Relaxed structures: GaBAs2

The amount of Te in GaBAs2 was varied, by putting it in place of one As atom (next to 4 B) in cells of 32 and 8 atoms. In each cell the atoms and the lattice relaxed.

Te substituting for As (next to 4 B) in GaBAs2 (P3m1), 6.25% Te, relaxed in PBE (GPAW):
{"group": "P3m1", "cell": {"a": 7.518, "c": 12.497}, "sites": [["As", "1a", 0, 0, 0.5072], ["As", "1c", "2/3", "1/3", 0.2198], ["As", "1c", "2/3", "1/3", 0.7808], ["As", "3d", 0.0051, 0.5026, 0.0022], ["As", "3d", 0.1673, 0.3346, 0.2244], ["As", "3d", 0.17, 0.34, 0.7797], ["As", "3d", 0.5009, 0.0017, 0.5013], ["B", "1a", 0, 0, 0.1804], ["B", "1c", "2/3", "1/3", 0.9483], ["B", "3d", 0.0022, 0.5011, 0.1713], ["B", "3d", 0.1814, 0.3629, 0.9466], ["Ga", "1a", 0, 0, 0.706], ["Ga", "1c", "2/3", "1/3", 0.419], ["Ga", "3d", 0.1658, 0.3316, 0.4239], ["Ga", "3d", 0.5014, 0.0028, 0.6974], ["Te", "1a", 0, 0, 0.9984]]}

Te substituting for As (next to 4 B) in GaBAs2 (P3m1), 25% Te, relaxed in PBE (GPAW):
8
Lattice="3.8923 0 0 -1.9462 3.3709 0 0 0 12.3633" pbc="T T T"
B 0 2.247 2.247
As 1.946 1.124 2.757
Ga 1.946 1.124 5.257
As 0 2.247 6.189
Ga 0 2.247 8.66
As 1.946 1.124 9.591
B 1.946 1.124 11.679
Te 0 2.247 12.345
